Relaxed structures: BaRh2In9

In BaRh2In9, one Rh atom in 4 was replaced by Pd or Ag. All runs used one cell of 24 atoms, in which the atoms and the lattice relaxed.

BaRh2In9 (P6/mmm), relaxed in r2SCAN:
{"group": "P6/mmm", "cell": {"a": 8.894, "c": 4.314}, "sites": [["Ba", "1a", 0, 0, 0], ["In", "3f", 0, 0.5, 0], ["In", "6m", 0.2076, 0.4152, 0.5], ["Rh", "2c", "1/3", "2/3", 0]]}

BaRh2In9 (P6/mmm), relaxed in PBEsol:
{"group": "P6/mmm", "cell": {"a": 8.858, "c": 4.239}, "sites": [["Ba", "1a", 0, 0, 0], ["In", "3f", 0, 0.5, 0], ["In", "6m", 0.2066, 0.4132, 0.5], ["Rh", "2c", "1/3", "2/3", 0]]}

BaRh2In9 (P6/mmm), relaxed in r2SCAN+SOC:
{"group": "P6/mmm", "cell": {"a": 8.892, "c": 4.311}, "sites": [["Ba", "1a", 0, 0, 0], ["In", "3f", 0, 0.5, 0], ["In", "6m", 0.2076, 0.4151, 0.5], ["Rh", "2c", "1/3", "2/3", 0]]}

BaRh2In9 (P6/mmm), relaxed in HSE06:
{"group": "P6/mmm", "cell": {"a": 8.887, "c": 4.304}, "sites": [["Ba", "1a", 0, 0, 0], ["In", "3f", 0, 0.5, 0], ["In", "6m", 0.208, 0.416, 0.5], ["Rh", "2c", "1/3", "2/3", 0]]}

BaRh2In9 (P6/mmm), relaxed in HISS:
{"group": "P6/mmm", "cell": {"a": 8.842, "c": 4.285}, "sites": [["Ba", "1a", 0, 0, 0], ["In", "3f", 0, 0.5, 0], ["In", "6m", 0.2082, 0.4164, 0.5], ["Rh", "2c", "1/3", "2/3", 0]]}

Pd substituting for Rh in BaRh2In9 (P6/mmm), 1 in 4, relaxed in r2SCAN:
{"group": "P-6m2", "cell": {"a": 8.899, "c": 8.703}, "sites": [["Ba", "1c", "1/3", "2/3", 0], ["Ba", "1d", "1/3", "2/3", 0.5], ["In", "3j", 0.3341, 0.1671, 0], ["In", "3k", 0.3336, 0.1668, 0.5], ["In", "6n", 0.127, 0.2539, 0.253], ["In", "6n", 0.5418, 0.0836, 0.2497], ["Pd", "1a", 0, 0, 0], ["Rh", "1b", 0, 0, 0.5], ["Rh", "1e", "2/3", "1/3", 0], ["Rh", "1f", "2/3", "1/3", 0.5]]}

Pd substituting for Rh in BaRh2In9 (P6/mmm), 1 in 4, relaxed in PBEsol:
{"group": "P-6m2", "cell": {"a": 8.882, "c": 8.516}, "sites": [["Ba", "1e", "2/3", "1/3", 0], ["Ba", "1f", "2/3", "1/3", 0.5], ["In", "3j", 0.167, 0.334, 0], ["In", "3k", 0.1668, 0.3336, 0.5], ["In", "6n", 0.0816, 0.5408, 0.2498], ["In", "6n", 0.2559, 0.1279, 0.2531], ["Pd", "1a", 0, 0, 0], ["Rh", "1b", 0, 0, 0.5], ["Rh", "1c", "1/3", "2/3", 0], ["Rh", "1d", "1/3", "2/3", 0.5]]}

Pd substituting for Rh in BaRh2In9 (P6/mmm), 1 in 4, relaxed in r2SCAN+SOC:
{"group": "P-6m2", "cell": {"a": 8.898, "c": 8.695}, "sites": [["Ba", "1e", "2/3", "1/3", 0], ["Ba", "1f", "2/3", "1/3", 0.5], ["In", "3j", 0.167, 0.3341, 0], ["In", "3k", 0.1668, 0.3336, 0.5], ["In", "6n", 0.0835, 0.5417, 0.2497], ["In", "6n", 0.254, 0.127, 0.2531], ["Pd", "1a", 0, 0, 0], ["Rh", "1b", 0, 0, 0.5], ["Rh", "1c", "1/3", "2/3", 0], ["Rh", "1d", "1/3", "2/3", 0.5]]}

Pd substituting for Rh in BaRh2In9 (P6/mmm), 1 in 4, relaxed in HSE06:
{"group": "P-6m2", "cell": {"a": 8.89, "c": 8.694}, "sites": [["Ba", "1e", "2/3", "1/3", 0], ["Ba", "1f", "2/3", "1/3", 0.5], ["In", "3j", 0.1672, 0.3343, 0], ["In", "3k", 0.1668, 0.3337, 0.5], ["In", "6n", 0.0841, 0.5421, 0.2498], ["In", "6n", 0.2537, 0.1268, 0.2535], ["Pd", "1a", 0, 0, 0], ["Rh", "1b", 0, 0, 0.5], ["Rh", "1c", "1/3", "2/3", 0], ["Rh", "1d", "1/3", "2/3", 0.5]]}

Pd substituting for Rh in BaRh2In9 (P6/mmm), 1 in 4, relaxed in HISS:
{"group": "P-6m2", "cell": {"a": 8.843, "c": 8.66}, "sites": [["Ba", "1e", "2/3", "1/3", 0], ["Ba", "1f", "2/3", "1/3", 0.5], ["In", "3j", 0.1672, 0.3343, 0], ["In", "3k", 0.1668, 0.3337, 0.5], ["In", "6n", 0.0844, 0.5422, 0.2497], ["In", "6n", 0.2534, 0.1267, 0.2537], ["Pd", "1a", 0, 0, 0], ["Rh", "1b", 0, 0, 0.5], ["Rh", "1c", "1/3", "2/3", 0], ["Rh", "1d", "1/3", "2/3", 0.5]]}

Ag substituting for Rh in BaRh2In9 (P6/mmm), 1 in 4, relaxed in r2SCAN:
{"group": "P-6m2", "cell": {"a": 8.957, "c": 8.731}, "sites": [["Ag", "1a", 0, 0, 0], ["Ba", "1e", "2/3", "1/3", 0], ["Ba", "1f", "2/3", "1/3", 0.5], ["In", "3j", 0.1684, 0.3367, 0], ["In", "3k", 0.167, 0.334, 0.5], ["In", "6n", 0.0846, 0.5423, 0.2508], ["In", "6n", 0.2582, 0.1291, 0.2586], ["Rh", "1b", 0, 0, 0.5], ["Rh", "1c", "1/3", "2/3", 0], ["Rh", "1d", "1/3", "2/3", 0.5]]}

Ag substituting for Rh in BaRh2In9 (P6/mmm), 1 in 4, relaxed in PBEsol:
{"group": "P-6m2", "cell": {"a": 8.939, "c": 8.536}, "sites": [["Ag", "1a", 0, 0, 0], ["Ba", "1e", "2/3", "1/3", 0], ["Ba", "1f", "2/3", "1/3", 0.5], ["In", "3j", 0.1682, 0.3363, 0], ["In", "3k", 0.167, 0.3339, 0.5], ["In", "6n", 0.0828, 0.5414, 0.2508], ["In", "6n", 0.2605, 0.1302, 0.2586], ["Rh", "1b", 0, 0, 0.5], ["Rh", "1c", "1/3", "2/3", 0], ["Rh", "1d", "1/3", "2/3", 0.5]]}

Ag substituting for Rh in BaRh2In9 (P6/mmm), 1 in 4, relaxed in r2SCAN+SOC:
{"group": "P-6m2", "cell": {"a": 8.954, "c": 8.725}, "sites": [["Ag", "1a", 0, 0, 0], ["Ba", "1e", "2/3", "1/3", 0], ["Ba", "1f", "2/3", "1/3", 0.5], ["In", "3j", 0.1683, 0.3366, 0], ["In", "3k", 0.167, 0.334, 0.5], ["In", "6n", 0.0846, 0.5423, 0.2508], ["In", "6n", 0.2582, 0.1291, 0.2586], ["Rh", "1b", 0, 0, 0.5], ["Rh", "1c", "1/3", "2/3", 0], ["Rh", "1d", "1/3", "2/3", 0.5]]}

Ag substituting for Rh in BaRh2In9 (P6/mmm), 1 in 4, relaxed in HSE06:
{"group": "P-6m2", "cell": {"a": 8.958, "c": 8.723}, "sites": [["Ag", "1a", 0, 0, 0], ["Ba", "1e", "2/3", "1/3", 0], ["Ba", "1f", "2/3", "1/3", 0.5], ["In", "3j", 0.1686, 0.3372, 0], ["In", "3k", 0.1671, 0.3342, 0.5], ["In", "6n", 0.0853, 0.5426, 0.2512], ["In", "6n", 0.2581, 0.1291, 0.2597], ["Rh", "1b", 0, 0, 0.5], ["Rh", "1c", "1/3", "2/3", 0], ["Rh", "1d", "1/3", "2/3", 0.5]]}

Ag substituting for Rh in BaRh2In9 (P6/mmm), 1 in 4, relaxed in HISS:
{"group": "P-6m2", "cell": {"a": 8.903, "c": 8.697}, "sites": [["Ag", "1a", 0, 0, 0], ["Ba", "1e", "2/3", "1/3", 0], ["Ba", "1f", "2/3", "1/3", 0.5], ["In", "3j", 0.1686, 0.3372, 0], ["In", "3k", 0.1671, 0.3342, 0.5], ["In", "6n", 0.0855, 0.5427, 0.2512], ["In", "6n", 0.2579, 0.1289, 0.2601], ["Rh", "1b", 0, 0, 0.5], ["Rh", "1c", "1/3", "2/3", 0], ["Rh", "1d", "1/3", "2/3", 0.5]]}
